Ru2Si5 (P4/mmm)

This crystal was modelled from Fe2Si5 (P4/mmm) by replacing Fe by Ru.

Method
PBE: plane-wave DFT (VASP), gave the structure
MACE-MPA-0: machine-learned potential, relaxed for itself

Computing times, on virtual CPUs of a shared server
Method | k-points | One run
PBE (VASP) | 12×12×1 | 1.9 min on 12 CPUs
MACE-MPA-0 | n/a | under 1 s on 1 CPU
One run is the wall time to compute the 14-atom cell from scratch, at fixed geometry with those k-points, plus any analysis of its bands, orbitals and charges, which differs between methods.

The density of states is a broadened average over interpolated bands, and can be 20% or more from the value at the Fermi level itself.

Structure
{"space_group": "P4/mmm (No. 123)", "abc_angstrom": [2.846, 2.846, 26.186], "angles": [90, 90, 90], "sites": [["Si", "2h", 0.5, 0.5, 0.1393], ["Si", "2h", 0.5, 0.5, 0.3421], ["Si", "2h", 0.5, 0.5, 0.4556], ["Si", "2h", 0.5, 0.5, 0.2532], ["Si", "2h", 0.5, 0.5, 0.0489], ["Ru", "2g", 0, 0, 0.1981], ["Ru", "2g", 0, 0, 0.399]]}

Properties
Property | Method and value
Formation energy (eV/atom) | PBE gives −0.257, MACE-MPA-0 gives −0.272
Volume per atom (Å³) | PBE gives 15.15, MACE-MPA-0 gives 14.87
Density of states within 0.4 eV of E_F (states/eV per atom) | PBE gives 0.29

It has no band gap in PBE, and the states at the Fermi level are mainly Ru d and Si p.

Stability
At 0 K, MACE-MPA-0 finds it unstable, with imaginary vibration at the zone centre (down to 26i cm⁻¹).